Monoclinic MnRuSi2 from first principles

MnRuSi2 was modelled from MnCoSi2 (P21) by replacing Co by Ru.

The geometry is from PBEsol (VASP, 500 eV cutoff) under symmetry constraints. Single-point runs followed with r2SCAN (VASP). Values from the machine-learned potential MACE-MPA-0 follow a separate relaxation.

Computing times, on virtual CPUs of a shared Intel Xeon server
Method | k-points | One run
PBEsol (VASP) | 9×9×9 | not given
r2SCAN (VASP) | 9×9×9 | not given
MACE-MPA-0 | n/a | under 1 s on 1 CPU
PBEsol+DMFT (w2dynamics) | 8×8×8 | 18 min on 8 CPUs
One run is the wall time to compute the 8-atom cell from scratch, at fixed geometry with those k-points, plus any analysis of its bands, orbitals and charges, which differs between methods. DMFT's k-points and times are for primitive cells, which can have fewer atoms, and one run covers its bands and all the iterations of its loop.

The formation energy's elemental references include antiferromagnetic fcc Mn. The density of states is a broadened average over interpolated bands, and can be 20% or more from the value at the Fermi level itself. Bulk MnRuSi2 was computed with parallel spins. At its relaxed geometry under PBEsol, one antiparallel start ends about 20 meV per magnetic atom higher, and no other order was tried.

Property | Method and value
Formation energy (eV/atom) | PBEsol gives −0.614, MACE-MPA-0 gives −0.598
Spin moment per atom (μB) | PBEsol gives 0.22, r2SCAN gives 0.63
Volume per atom (Å³) | PBEsol gives 12.07, MACE-MPA-0 gives 12.51
Bulk modulus (GPa) | MACE-MPA-0 gives 189
Density of states at E_F (states/eV per atom) | PBEsol gives 0.62, r2SCAN gives 0.57

It has no band gap in PBEsol, and the states at the Fermi level are mainly Mn d and Ru d. Dynamical mean-field theory (PBEsol+DMFT in w2dynamics; U = 6 eV and J = 0.76 eV on Mn d; U = 4.7 eV and J = 0.62 eV on Ru d) describes the paramagnet at 600 K. Such results depend on U and J. The paramagnet is a Fermi liquid. It has a mass enhancement of 1.7 and unscreened d moments of up to 0.7 μB.

At 0 K, MACE-MPA-0 finds no imaginary vibration in a supercell of 64 atoms.

The crystal is monoclinic (P21). Its primitive cell in POSCAR format:
MnRuSi2
1.0
4.5838 0 0.0295
0 4.5976 0
-0.0192 0 4.5802
Si Mn Ru
4 2 2
Direct
0.0917 0.0179 0.1677
0.9083 0.5179 0.8323
0.401 0.2051 0.6529
0.599 0.7051 0.3471
0.1126 0.4981 0.3658
0.8874 0.9981 0.6342
0.3816 0.7276 0.8611
0.6184 0.2276 0.1389